Relaxed structures from a DFT study of interstitial Ru in Ge (Fd-3m)

They can include metastable forms and reference structures, such as a clean host or a free molecule. Learned potentials proposed many of the starting structures, and made any amorphous part.

A periodic cell (Ge54Ru, charge +1, net moment 1 μB), relaxed in r2SCAN with forces of up to 0.15 eV/Å left:
55
Lattice="8.5147 -8.5147 0 8.5147 0 8.5147 0 -8.5147 8.5147" pbc="T T T"
Ge 7.788 -6.376 2.074
Ge 4.954 -3.536 2.101
Ge 2.129 -0.702 2.064
Ge 9.256 -10.653 3.476
Ge 6.359 -7.778 3.49
Ge 3.544 -4.957 3.523
Ge 7.808 -9.218 4.836
Ge 4.956 -6.378 4.928
Ge 2.132 -3.535 4.927
Ge 10.574 -6.422 4.958
Ge 7.783 -3.559 4.964
Ge 4.954 -0.705 4.955
Ge 6.391 -10.786 6.063
Ge 9.223 -13.459 6.339
Ge 3.556 -7.806 6.345
Ge 12.07 -10.66 6.366
Ge 9.174 -7.87 6.405
Ge 6.361 -4.984 6.375
Ru 7.441 -9.438 7.647
Ge 7.836 -12.037 7.812
Ge 10.688 -9.224 7.783
Ge 2.114 -6.384 7.78
Ge 7.772 -6.386 7.802
Ge 13.476 -6.38 7.792
Ge 4.958 -3.56 7.79
Ge 10.623 -3.539 7.801
Ge 7.786 -0.714 7.781
Ge 4.972 -9.108 7.864
Ge 9.208 -16.316 9.189
Ge 12.021 -13.469 9.197
Ge 6.376 -13.449 9.192
Ge 3.569 -10.626 9.18
Ge 9.258 -10.609 9.24
Ge 14.888 -10.649 9.205
Ge 12.063 -7.785 9.228
Ge 9.219 -4.972 9.22
Ge 6.342 -7.7 9.33
Ge 13.472 -9.232 10.616
Ge 10.633 -6.381 10.637
Ge 7.786 -3.55 10.621
Ge 10.619 -12.074 10.662
Ge 7.764 -9.213 10.681
Ge 4.872 -6.318 10.712
Ge 12.021 -10.614 12.03
Ge 12.017 -16.345 12.065
Ge 9.179 -13.496 12.052
Ge 14.896 -13.475 12.055
Ge 6.361 -10.661 12.066
Ge 9.218 -7.792 12.063
Ge 13.335 -12.146 13.424
Ge 10.618 -9.224 13.479
Ge 7.784 -6.378 13.477
Ge 14.885 -16.318 14.892
Ge 11.987 -13.533 14.916
Ge 9.204 -10.651 14.892

A periodic cell (Ge54Ru, charge +1, net moment 3 μB), relaxed in r2SCAN:
55
Lattice="8.5147 -8.5147 0 8.5147 0 8.5147 0 -8.5147 8.5147" pbc="T T T"
Ge 7.779 -6.394 2.093
Ge 4.94 -3.553 2.097
Ge 2.098 -0.713 2.092
Ge 9.213 -10.659 3.516
Ge 6.347 -7.795 3.516
Ge 3.526 -4.966 3.516
Ge 7.779 -9.227 4.894
Ge 4.938 -6.379 4.924
Ge 10.632 -6.377 4.946
Ge 2.111 -3.555 4.925
Ge 7.779 -3.539 4.938
Ge 4.951 -0.714 4.939
Ge 9.217 -13.489 6.342
Ge 6.353 -10.652 6.335
Ge 12.046 -10.666 6.344
Ge 3.518 -7.787 6.34
Ge 9.21 -7.805 6.338
Ge 6.349 -4.964 6.342
Ge 7.802 -12.099 7.782
Ge 10.659 -9.252 7.787
Ge 4.905 -9.2 7.782
Ge 2.101 -6.39 7.781
Ge 7.759 -6.355 7.784
Ge 13.462 -6.394 7.78
Ge 4.948 -3.55 7.782
Ge 10.615 -3.545 7.781
Ge 7.781 -0.713 7.771
Ru 7.785 -9.217 7.87
Ge 9.196 -16.326 9.197
Ge 6.355 -13.487 9.207
Ge 12.038 -13.483 9.187
Ge 3.522 -10.652 9.208
Ge 9.294 -10.74 9.227
Ge 14.882 -10.644 9.198
Ge 12.043 -7.8 9.21
Ge 6.265 -7.71 9.227
Ge 9.209 -4.968 9.207
Ge 7.782 -9.222 10.606
Ge 13.463 -9.228 10.607
Ge 10.627 -6.383 10.614
Ge 7.782 -3.548 10.608
Ge 10.666 -12.115 10.71
Ge 4.89 -6.339 10.71
Ge 6.359 -10.646 12.02
Ge 9.205 -7.802 12.02
Ge 12.016 -16.348 12.058
Ge 9.173 -13.506 12.059
Ge 14.901 -13.462 12.06
Ge 12.059 -10.62 12.059
Ge 13.44 -12.078 13.464
Ge 10.609 -9.224 13.454
Ge 7.782 -6.398 13.454
Ge 14.877 -16.323 14.876
Ge 12.037 -13.485 14.898
Ge 9.201 -10.645 14.877

A periodic cell (Ge54Ru), relaxed in r2SCAN with forces of up to 0.16 eV/Å left:
55
Lattice="8.5147 -8.5147 0 8.5147 0 8.5147 0 -8.5147 8.5147" pbc="T T T"
Ge 7.741 -6.425 2.131
Ge 4.92 -3.375 2.063
Ge 2.08 -0.671 2.109
Ru 4.77 -6.692 2.479
Ge 3.551 -4.747 3.525
Ge 9.261 -10.669 3.555
Ge 6.606 -7.977 3.635
Ge 4.98 -6.47 4.931
Ge 10.611 -6.372 4.919
Ge 7.775 -3.536 4.928
Ge 4.952 -0.689 4.926
Ge 7.926 -9.328 5.136
Ge 2.128 -3.523 5.076
Ge 6.359 -4.989 6.324
Ge 9.176 -13.485 6.425
Ge 6.353 -10.693 6.438
Ge 12.095 -10.593 6.421
Ge 3.525 -7.778 6.36
Ge 9.289 -7.773 6.445
Ge 13.47 -6.34 7.608
Ge 10.647 -3.503 7.742
Ge 7.79 -0.686 7.747
Ge 4.967 -9.168 7.769
Ge 2.105 -6.388 7.806
Ge 7.818 -6.349 7.787
Ge 4.974 -3.555 7.785
Ge 7.702 -12.158 7.906
Ge 10.676 -9.211 7.887
Ge 12.147 -7.705 9.117
Ge 9.172 -16.304 9.204
Ge 12.048 -13.47 9.21
Ge 9.192 -10.666 9.211
Ge 14.91 -10.629 9.18
Ge 3.496 -10.533 9.155
Ge 6.399 -7.774 9.205
Ge 9.274 -4.943 9.183
Ge 6.15 -13.597 9.336
Ge 10.627 -12.062 10.634
Ge 7.833 -9.18 10.619
Ge 4.965 -6.367 10.615
Ge 7.838 -3.528 10.621
Ge 13.586 -9.237 10.71
Ge 10.698 -6.286 10.704
Ge 12.046 -16.297 12.031
Ge 9.175 -13.479 12.027
Ge 14.914 -13.458 12.022
Ge 6.399 -10.586 12.03
Ge 12.059 -10.619 12.023
Ge 9.266 -7.763 12.027
Ge 13.491 -12.025 13.412
Ge 7.832 -6.36 13.42
Ge 10.643 -9.21 13.451
Ge 14.925 -16.301 14.806
Ge 12.03 -13.413 14.788
Ge 9.202 -10.624 14.853

A periodic cell (Ge54Ru), relaxed in r2SCAN with forces of up to 0.21 eV/Å left:
55
Lattice="8.5147 -8.5147 0 8.5147 0 8.5147 0 -8.5147 8.5147" pbc="T T T"
Ge 7.731 -6.41 2.206
Ge 4.924 -3.609 2.197
Ge 2.076 -0.741 2.241
Ge 6.316 -7.861 3.583
Ge 3.48 -5.03 3.579
Ge 9.198 -10.66 3.672
Ge 10.623 -6.43 4.91
Ge 4.918 -0.722 4.909
Ge 7.748 -9.245 5.018
Ge 4.902 -6.44 5
Ge 2.101 -3.597 5.015
Ge 7.769 -3.576 5.008
Ge 9.188 -13.515 6.412
Ge 6.346 -10.675 6.414
Ge 12.038 -10.646 6.37
Ge 3.486 -7.861 6.428
Ge 9.211 -7.82 6.372
Ge 6.334 -5.006 6.4
Ge 7.767 -12.096 7.822
Ge 4.944 -9.263 7.823
Ge 10.611 -9.247 7.793
Ge 2.091 -6.399 7.823
Ge 7.762 -6.443 7.787
Ge 13.469 -6.395 7.756
Ge 10.736 -3.783 7.787
Ge 4.904 -3.572 7.788
Ge 7.576 -0.585 7.802
Ru 9.732 -1.612 8.677
Ge 9.082 -16.248 9.188
Ge 6.338 -13.52 9.232
Ge 12.038 -13.503 9.231
Ge 3.597 -10.788 9.17
Ge 9.194 -10.665 9.221
Ge 14.768 -10.6 9.183
Ge 6.351 -7.828 9.232
Ge 12.044 -7.816 9.19
Ge 9.244 -5.097 9.187
Ge 8.261 -3.081 10.141
Ge 10.609 -12.083 10.634
Ge 7.772 -9.256 10.635
Ge 13.394 -9.234 10.649
Ge 10.62 -6.469 10.648
Ge 5.049 -6.299 10.661
Ge 15.143 -13.231 11.812
Ge 12.091 -16.288 11.963
Ge 9.193 -13.492 12.074
Ge 6.365 -10.675 12.072
Ge 12.021 -10.666 12.066
Ge 9.19 -7.846 12.068
Ge 13.565 -12.061 13.363
Ge 7.8 -6.294 13.36
Ge 10.604 -9.26 13.485
Ge 14.87 -16.248 14.723
Ge 12.132 -13.512 14.723
Ge 9.207 -10.671 14.892

A periodic cell (Ge54Ru, charge -1, net moment 1 μB), relaxed in r2SCAN with forces of up to 0.17 eV/Å left:
55
Lattice="8.5147 -8.5147 0 8.5147 0 8.5147 0 -8.5147 8.5147" pbc="T T T"
Ge 1.937 -0.615 2.002
Ge 7.759 -6.3 2.069
Ge 5.064 -3.337 2.134
Ge 9.187 -10.624 3.482
Ge 6.38 -7.769 3.487
Ge 3.604 -4.842 3.455
Ge 7.802 -9.192 4.901
Ge 4.965 -6.317 4.868
Ge 2.146 -3.482 4.888
Ge 5.081 -0.733 4.929
Ge 10.698 -6.428 4.984
Ge 7.981 -3.72 5.105
Ge 3.501 -7.745 6.226
Ge 9.217 -13.428 6.287
Ge 6.371 -10.645 6.265
Ge 12.097 -10.606 6.33
Ge 9.222 -7.817 6.379
Ge 6.376 -5.03 6.422
Ge 4.927 -9.181 7.581
Ge 7.804 -12.02 7.713
Ge 2.089 -6.368 7.69
Ge 7.751 -0.696 7.719
Ge 10.661 -9.226 7.775
Ge 7.811 -6.43 7.839
Ge 13.512 -6.311 7.799
Ge 4.944 -3.563 7.763
Ge 10.735 -3.465 7.854
Ge 9.093 -16.226 9.106
Ge 6.353 -7.932 9.13
Ge 12.062 -13.556 9.162
Ge 6.372 -13.34 9.215
Ge 9.238 -10.659 9.185
Ge 14.891 -10.65 9.175
Ge 3.586 -10.397 9.244
Ge 12.075 -7.767 9.184
Ge 9.255 -4.938 9.182
Ge 10.661 -12.111 10.578
Ge 13.482 -9.212 10.583
Ge 4.937 -6.499 10.599
Ge 10.683 -6.332 10.613
Ge 7.782 -3.566 10.595
Ge 7.843 -9.319 10.679
Ru 5.259 -9.267 10.922
Ge 11.944 -16.388 11.999
Ge 9.303 -13.555 12.033
Ge 14.866 -13.54 11.978
Ge 12.059 -10.657 11.988
Ge 9.233 -7.784 11.982
Ge 6.64 -10.787 12.293
Ge 13.478 -12.091 13.385
Ge 10.624 -9.227 13.378
Ge 7.81 -6.38 13.408
Ge 14.879 -16.259 14.856
Ge 12.079 -13.438 14.9
Ge 9.29 -10.609 14.921

A periodic cell (Ge54Ru, charge -1, net moment 1 μB), relaxed in r2SCAN with forces of up to 0.16 eV/Å left:
55
Lattice="8.5147 -8.5147 0 8.5147 0 8.5147 0 -8.5147 8.5147" pbc="T T T"
Ge 4.969 -3.561 2.126
Ge 2.161 -0.74 2.13
Ge 7.953 -6.282 2.257
Ge 9.238 -10.665 3.554
Ge 6.461 -7.777 3.559
Ge 3.565 -4.998 3.557
Ge 7.822 -9.252 4.981
Ge 4.976 -6.422 4.978
Ge 10.712 -6.443 4.989
Ge 2.151 -3.565 4.967
Ge 7.743 -3.522 4.979
Ge 4.993 -0.708 4.977
Ge 9.244 -13.506 6.39
Ge 6.389 -10.685 6.379
Ge 12.088 -10.654 6.395
Ge 3.548 -7.856 6.38
Ge 9.241 -7.828 6.391
Ge 6.387 -4.997 6.394
Ge 7.822 -12.074 7.787
Ge 4.98 -9.259 7.798
Ge 10.673 -9.225 7.806
Ge 2.162 -6.415 7.784
Ge 7.83 -6.398 7.801
Ge 5.002 -3.555 7.808
Ge 10.701 -3.56 7.77
Ge 13.588 -6.442 7.914
Ge 7.827 -0.673 7.901
Ge 12.1 -13.519 9.195
Ge 3.553 -10.676 9.214
Ge 9.227 -10.645 9.195
Ge 6.403 -7.829 9.213
Ge 9.276 -4.963 9.192
Ge 9.276 -16.277 9.297
Ge 6.473 -13.474 9.298
Ge 14.928 -10.661 9.261
Ge 12.089 -7.833 9.268
Ge 10.693 -12.054 10.549
Ge 7.814 -9.248 10.631
Ge 4.987 -6.415 10.628
Ge 10.646 -6.408 10.639
Ge 7.833 -3.591 10.636
Ge 13.545 -9.213 10.677
Ge 12.096 -10.658 11.967
Ge 12.091 -16.354 12.058
Ge 14.914 -13.508 12.062
Ge 6.364 -10.644 12.052
Ge 9.249 -7.851 12.066
Ge 9.42 -13.303 12.239
Ge 13.507 -12.133 13.504
Ge 10.628 -9.268 13.502
Ge 7.83 -6.414 13.478
Ru 10.987 -11.801 13.817
Ge 14.948 -16.338 14.924
Ge 9.084 -10.619 14.947
Ge 12.176 -13.678 14.972

A periodic cell (Ge54Ru, charge -2), relaxed in r2SCAN with forces of up to 0.10 eV/Å left:
55
Lattice="8.5147 -8.5147 0 8.5147 0 8.5147 0 -8.5147 8.5147" pbc="T T T"
Ge 7.82 -6.379 2.109
Ge 5.01 -3.547 2.11
Ge 2.165 -0.692 2.128
Ge 6.403 -7.797 3.542
Ge 9.249 -10.619 3.567
Ge 3.56 -4.914 3.568
Ge 10.668 -6.364 4.949
Ge 5 -6.35 4.944
Ge 7.878 -3.507 4.914
Ge 5.061 -0.695 4.903
Ge 7.806 -9.21 4.97
Ge 2.156 -3.518 4.993
Ge 12.136 -10.593 6.336
Ge 6.429 -4.906 6.341
Ge 9.208 -13.465 6.391
Ge 6.393 -10.674 6.39
Ge 3.579 -7.776 6.369
Ge 9.206 -7.757 6.363
Ge 10.606 -9.211 7.688
Ge 7.927 -0.714 7.739
Ge 7.756 -12.111 7.845
Ge 4.995 -9.206 7.785
Ge 2.161 -6.35 7.79
Ge 7.817 -6.323 7.778
Ge 5.016 -3.509 7.774
Ge 10.683 -3.527 7.769
Ge 13.319 -6.604 7.969
Ru 13.056 -8.97 8.185
Ge 9.271 -16.301 9.222
Ge 6.308 -13.578 9.196
Ge 12.106 -13.438 9.211
Ge 3.582 -10.63 9.223
Ge 9.237 -10.628 9.158
Ge 15.026 -10.628 9.186
Ge 6.42 -7.771 9.21
Ge 9.209 -4.871 9.204
Ge 11.403 -8.343 9.848
Ge 10.689 -11.999 10.603
Ge 7.89 -9.17 10.602
Ge 13.58 -9.239 10.615
Ge 4.999 -6.353 10.633
Ge 10.637 -6.234 10.616
Ge 7.808 -3.524 10.664
Ge 9.281 -13.458 12.015
Ge 6.471 -10.616 11.987
Ge 12.163 -10.637 12.047
Ge 12.107 -16.298 12.06
Ge 14.917 -13.478 12.121
Ge 9.239 -7.695 12.076
Ge 10.72 -9.172 13.383
Ge 13.448 -12.13 13.538
Ge 7.764 -6.421 13.546
Ge 9.348 -10.607 14.828
Ge 14.871 -16.353 15.001
Ge 12.089 -13.574 15.005

A periodic cell (Ge128Ru, charge +2, net moment 2 μB), relaxed in r2SCAN with forces of up to 0.14 eV/Å left:
129
Lattice="11.353 -11.353 0 11.353 0 11.353 0 -11.353 11.353" pbc="T T T"
Ge 10.637 -9.221 2.142
Ge 7.808 -6.393 2.14
Ge 4.963 -3.535 2.149
Ge 2.14 -0.713 2.148
Ge 12.061 -13.481 3.553
Ge 9.226 -10.645 3.553
Ge 6.384 -7.804 3.553
Ge 3.549 -4.968 3.553
Ge 10.646 -12.064 4.979
Ge 7.806 -9.224 4.971
Ge 13.474 -9.224 4.964
Ge 4.966 -6.384 4.979
Ge 10.645 -6.383 4.976
Ge 7.805 -3.554 4.963
Ge 2.128 -3.549 4.973
Ge 4.952 -0.722 4.976
Ge 12.066 -16.315 6.395
Ge 9.22 -13.484 6.388
Ge 14.894 -13.488 6.397
Ge 6.386 -10.643 6.387
Ge 12.065 -10.64 6.388
Ge 3.545 -7.809 6.388
Ge 9.224 -7.805 6.387
Ge 6.389 -4.964 6.388
Ge 10.643 -14.897 7.809
Ge 7.805 -12.061 7.805
Ge 13.478 -12.062 7.81
Ge 4.969 -9.225 7.805
Ge 10.642 -9.224 7.805
Ge 16.284 -9.203 7.819
Ge 2.133 -6.386 7.808
Ge 7.806 -6.386 7.805
Ge 13.482 -6.387 7.813
Ge 4.968 -3.551 7.81
Ge 10.642 -3.546 7.812
Ge 7.824 -0.744 7.817
Ge 12.064 -19.145 9.231
Ge 9.237 -16.32 9.231
Ge 14.905 -16.324 9.224
Ge 6.389 -13.482 9.222
Ge 12.058 -13.477 9.225
Ge 17.726 -13.479 9.231
Ge 14.901 -10.656 9.231
Ge 3.549 -10.641 9.222
Ge 9.225 -10.644 9.221
Ge 6.386 -7.804 9.221
Ge 12.062 -7.808 9.221
Ge 9.221 -4.966 9.221
Ge 7.809 -14.898 10.639
Ge 13.482 -14.901 10.633
Ge 4.969 -12.062 10.64
Ge 10.64 -12.06 10.644
Ge 2.133 -9.22 10.639
Ge 7.805 -9.224 10.638
Ge 13.477 -9.229 10.639
Ge 19.156 -9.223 10.644
Ge 4.97 -6.388 10.644
Ge 10.641 -6.387 10.639
Ge 7.801 -3.55 10.638
Ge 10.654 -17.73 10.652
Ge 16.31 -12.07 10.653
Ge 13.481 -3.548 10.664
Ge 16.264 -6.331 10.757
Ge 10.697 -0.763 10.757
Ge 9.225 -19.158 12.04
Ge 17.739 -10.643 12.042
Ge 12.089 -21.971 12.09
Ge 14.9 -19.157 12.059
Ge 6.411 -16.293 12.091
Ge 12.071 -16.311 12.062
Ge 17.738 -16.319 12.059
Ge 3.554 -13.476 12.061
Ge 9.225 -13.483 12.059
Ge 14.892 -13.491 12.063
Ge 20.551 -13.509 12.09
Ge 6.387 -10.642 12.055
Ge 12.062 -10.644 12.059
Ge 9.223 -7.806 12.055
Ge 14.874 -7.831 12.089
Ge 12.056 -4.973 12.06
Ge 13.481 -17.739 13.478
Ge 10.644 -14.902 13.478
Ge 16.321 -14.899 13.478
Ge 7.802 -12.065 13.476
Ge 13.483 -12.061 13.477
Ge 19.155 -12.056 13.494
Ge 4.964 -9.229 13.476
Ge 10.646 -9.219 13.476
Ge 16.326 -9.228 13.495
Ge 7.809 -6.384 13.475
Ge 13.471 -6.382 13.5
Ge 10.647 -3.56 13.501
Ge 14.904 -21.989 14.905
Ge 12.059 -19.148 14.899
Ge 17.72 -19.14 14.878
Ge 9.232 -16.324 14.898
Ge 14.896 -16.314 14.889
Ge 20.568 -16.325 14.905
Ge 6.394 -13.476 14.906
Ge 12.069 -13.487 14.889
Ge 17.73 -13.478 14.899
Ge 9.243 -10.662 14.878
Ge 14.904 -10.653 14.899
Ge 12.059 -7.812 14.905
Ge 16.312 -17.73 16.309
Ge 13.482 -14.9 16.318
Ge 19.158 -14.894 16.317
Ge 10.653 -12.071 16.309
Ge 16.318 -12.065 16.328
Ge 7.806 -9.224 16.256
Ge 13.489 -9.224 16.317
Ge 10.655 -6.375 16.327
Ge 17.743 -21.991 17.705
Ge 20.572 -19.167 17.712
Ge 14.895 -19.147 17.714
Ge 12.066 -16.316 17.738
Ge 17.728 -16.314 17.715
Ge 9.235 -13.487 17.713
Ge 14.897 -13.486 17.738
Ge 12.071 -10.656 17.715
Ge 19.141 -17.704 19.17
Ge 16.322 -14.901 19.165
Ge 13.483 -12.062 19.166
Ge 10.683 -9.243 19.17
Ru 19.152 -20.584 19.373
Ge 20.699 -22.116 20.593
Ge 17.62 -19.036 20.596
Ge 14.897 -16.316 20.571
Ge 12.065 -13.484 20.572

A periodic cell (Ge128Ru), relaxed in r2SCAN with forces of up to 0.14 eV/Å left:
129
Lattice="11.353 -11.353 0 11.353 0 11.353 0 -11.353 11.353" pbc="T T T"
Ge 10.662 -9.207 2.109
Ge 7.816 -6.377 2.12
Ge 4.987 -3.531 2.11
Ge 2.158 -0.68 2.12
Ge 12.09 -13.456 3.531
Ge 9.241 -10.624 3.524
Ge 6.397 -7.795 3.538
Ge 3.568 -4.951 3.524
Ge 10.662 -12.04 4.943
Ge 2.153 -3.533 4.945
Ge 7.821 -9.214 4.952
Ge 13.476 -9.224 4.955
Ge 4.98 -6.371 4.952
Ge 10.661 -6.38 4.954
Ge 7.813 -3.533 4.953
Ge 4.966 -0.718 4.957
Ge 12.097 -16.302 6.357
Ge 14.906 -13.48 6.377
Ge 9.245 -13.446 6.356
Ge 6.397 -10.632 6.367
Ge 12.066 -10.635 6.374
Ge 3.559 -7.793 6.366
Ge 9.236 -7.794 6.372
Ge 6.399 -4.956 6.373
Ge 16.433 -9.113 7.698
Ge 10.677 -14.868 7.756
Ge 7.818 -12.05 7.789
Ge 13.512 -12.031 7.789
Ge 4.984 -9.208 7.786
Ge 10.654 -9.21 7.796
Ge 2.142 -6.377 7.79
Ge 7.82 -6.374 7.792
Ge 13.45 -6.37 7.837
Ge 4.982 -3.539 7.796
Ge 10.667 -3.526 7.781
Ge 7.823 -0.737 7.832
Ge 14.972 -10.576 9.138
Ge 12.086 -19.147 9.218
Ge 9.267 -16.29 9.178
Ge 14.911 -16.311 9.207
Ge 6.398 -13.454 9.22
Ge 12.089 -13.458 9.197
Ge 17.747 -13.487 9.233
Ge 3.563 -10.632 9.197
Ge 9.235 -10.633 9.206
Ge 6.4 -7.791 9.21
Ge 12.055 -7.799 9.237
Ge 9.246 -4.946 9.195
Ge 10.65 -17.733 10.62
Ge 7.811 -14.904 10.611
Ge 13.494 -14.887 10.623
Ge 10.659 -12.053 10.62
Ge 4.98 -12.03 10.638
Ge 16.321 -12.03 10.605
Ge 2.161 -9.214 10.631
Ge 7.823 -9.208 10.628
Ge 13.519 -9.224 10.603
Ge 4.984 -6.369 10.629
Ge 10.656 -6.358 10.629
Ge 7.833 -3.537 10.626
Ge 13.501 -3.526 10.63
Ge 10.663 -0.692 10.63
Ge 19.172 -9.241 10.668
Ge 16.297 -6.376 10.675
Ge 12.087 -21.978 12.045
Ge 9.234 -19.146 12.05
Ge 6.398 -16.312 12.049
Ge 12.059 -16.299 12.031
Ge 17.767 -16.3 12.028
Ge 3.567 -13.457 12.048
Ge 9.246 -13.492 12.023
Ge 14.911 -13.452 12.028
Ge 20.599 -13.467 12.046
Ge 12.097 -10.637 12.024
Ge 9.246 -7.78 12.027
Ge 12.079 -4.943 12.046
Ge 14.937 -19.152 12.053
Ge 6.394 -10.602 12.058
Ge 17.742 -10.648 12.058
Ge 14.892 -7.808 12.066
Ge 13.476 -17.738 13.427
Ge 16.357 -14.863 13.434
Ge 7.807 -12.077 13.421
Ge 10.69 -9.186 13.428
Ge 7.846 -6.349 13.44
Ge 10.652 -14.893 13.475
Ge 13.496 -12.051 13.471
Ge 19.179 -12.045 13.459
Ge 5.02 -9.164 13.53
Ge 16.331 -9.217 13.475
Ge 13.498 -6.366 13.462
Ge 10.669 -3.523 13.471
Ge 14.891 -16.283 14.794
Ge 9.286 -10.674 14.776
Ge 14.931 -21.967 14.899
Ge 12.08 -19.146 14.879
Ge 17.846 -19.086 14.911
Ge 9.234 -16.312 14.895
Ge 20.602 -16.295 14.881
Ge 6.398 -13.465 14.882
Ge 12.08 -13.473 14.888
Ge 17.764 -13.451 14.869
Ge 14.913 -10.634 14.893
Ge 12.093 -7.78 14.873
Ge 13.508 -14.896 16.305
Ge 19.191 -14.847 16.279
Ge 16.336 -12.058 16.303
Ge 10.658 -12.046 16.305
Ge 7.925 -9.422 16.348
Ge 13.489 -9.21 16.303
Ge 10.691 -6.356 16.282
Ge 16.146 -17.619 16.388
Ru 18.201 -18.707 17.273
Ge 20.653 -19.19 17.61
Ge 17.727 -16.227 17.636
Ge 17.772 -22.07 17.739
Ge 14.826 -19.126 17.747
Ge 12.078 -16.31 17.723
Ge 9.235 -13.467 17.722
Ge 14.929 -13.482 17.727
Ge 12.064 -10.616 17.728
Ge 13.495 -12.052 19.132
Ge 16.347 -14.899 19.169
Ge 10.639 -9.191 19.16
Ge 19.128 -17.743 19.264
Ge 20.585 -21.983 20.57
Ge 14.912 -16.315 20.573
Ge 12.081 -13.462 20.559
Ge 17.74 -19.15 20.663

A periodic cell (Ge128Ru, charge -2), relaxed in r2SCAN with forces of up to 0.13 eV/Å left:
129
Lattice="11.353 -11.353 0 11.353 0 11.353 0 -11.353 11.353" pbc="T T T"
Ge 10.626 -9.209 2.125
Ge 7.808 -6.399 2.111
Ge 2.111 -0.696 2.139
Ge 4.955 -3.483 2.195
Ge 9.221 -10.651 3.538
Ge 6.385 -7.808 3.537
Ge 12.05 -13.478 3.557
Ge 3.533 -4.956 3.562
Ge 7.811 -3.566 4.939
Ge 10.63 -12.061 4.981
Ge 7.807 -9.229 4.964
Ge 13.481 -9.212 4.977
Ge 4.966 -6.39 4.964
Ge 10.648 -6.379 4.961
Ge 2.122 -3.54 4.985
Ge 4.989 -0.638 5.039
Ge 12.043 -16.321 6.392
Ge 9.22 -13.499 6.388
Ge 14.902 -13.465 6.393
Ge 6.382 -10.649 6.379
Ge 12.068 -10.65 6.385
Ge 3.543 -7.811 6.377
Ge 9.229 -7.804 6.378
Ge 6.389 -4.968 6.376
Ge 10.624 -14.92 7.828
Ge 7.806 -12.067 7.804
Ge 13.477 -12.068 7.825
Ge 4.964 -9.23 7.804
Ge 10.647 -9.229 7.805
Ge 2.12 -6.395 7.803
Ge 7.808 -6.39 7.803
Ge 13.5 -6.402 7.802
Ge 4.967 -3.552 7.802
Ge 10.672 -3.568 7.8
Ge 7.859 -0.802 7.752
Ge 16.342 -9.158 7.902
Ge 12.056 -19.177 9.209
Ge 9.187 -16.364 9.202
Ge 14.901 -16.33 9.21
Ge 6.383 -13.487 9.225
Ge 12.05 -13.491 9.222
Ge 17.754 -13.492 9.207
Ge 3.54 -10.649 9.223
Ge 9.227 -10.648 9.226
Ge 14.921 -10.641 9.203
Ge 6.384 -7.808 9.223
Ge 12.068 -7.805 9.224
Ge 9.231 -4.967 9.22
Ge 10.63 -17.757 10.626
Ge 7.814 -14.912 10.633
Ge 13.483 -14.911 10.635
Ge 4.964 -12.064 10.647
Ge 16.337 -12.064 10.626
Ge 2.121 -9.228 10.646
Ge 7.807 -9.229 10.648
Ge 13.507 -9.224 10.63
Ge 19.06 -9.141 10.616
Ge 4.964 -6.392 10.646
Ge 10.645 -6.388 10.647
Ge 7.808 -3.551 10.646
Ge 10.565 -0.634 10.614
Ge 10.651 -12.064 10.653
Ge 13.417 -3.488 10.653
Ge 16.121 -6.155 10.846
Ge 9.199 -19.18 12.027
Ge 12.063 -16.345 12.041
Ge 9.221 -13.495 12.049
Ge 14.919 -13.492 12.041
Ge 12.088 -10.633 12.044
Ge 17.758 -10.633 12.031
Ge 12.037 -21.99 12.06
Ge 14.901 -19.172 12.062
Ge 17.749 -16.331 12.06
Ge 6.389 -16.231 12.142
Ge 3.53 -13.466 12.074
Ge 20.565 -13.46 12.057
Ge 6.386 -10.649 12.068
Ge 9.228 -7.808 12.068
Ge 14.827 -7.782 12.133
Ge 12.043 -4.953 12.075
Ge 13.484 -17.749 13.483
Ge 10.651 -14.918 13.463
Ge 16.326 -14.913 13.48
Ge 7.81 -12.086 13.474
Ge 13.5 -12.071 13.463
Ge 19.133 -12.062 13.484
Ge 4.968 -9.228 13.493
Ge 10.669 -9.234 13.469
Ge 16.332 -9.225 13.456
Ge 7.806 -6.392 13.494
Ge 13.414 -6.377 13.548
Ge 10.622 -3.535 13.489
Ge 9.264 -10.681 14.846
Ge 14.896 -21.993 14.917
Ge 12.057 -19.165 14.9
Ge 17.753 -19.176 14.909
Ge 9.219 -16.334 14.875
Ge 14.922 -16.346 14.902
Ge 20.571 -16.319 14.918
Ge 12.085 -13.505 14.874
Ge 17.738 -13.491 14.907
Ge 14.915 -10.634 14.871
Ge 6.377 -13.427 14.956
Ge 12.006 -7.8 14.954
Ge 16.337 -17.76 16.341
Ge 13.499 -14.918 16.312
Ge 19.136 -14.917 16.338
Ge 10.672 -12.094 16.291
Ge 16.31 -12.066 16.311
Ge 7.864 -9.27 16.256
Ge 13.496 -9.234 16.292
Ge 10.575 -6.407 16.388
Ge 12.085 -16.336 17.74
Ge 9.269 -13.549 17.692
Ge 14.911 -13.496 17.738
Ge 12.118 -10.683 17.693
Ge 17.844 -21.964 17.779
Ge 14.931 -19.189 17.761
Ge 20.527 -19.225 17.79
Ge 17.763 -16.365 17.776
Ge 10.715 -9.27 19.099
Ge 16.331 -14.913 19.151
Ge 13.491 -12.087 19.154
Ge 19.031 -17.801 19.291
Ru 18.812 -20.245 19.497
Ge 20.527 -21.953 20.456
Ge 14.823 -16.238 20.573
Ge 12.006 -13.428 20.585
Ge 17.392 -18.978 20.908
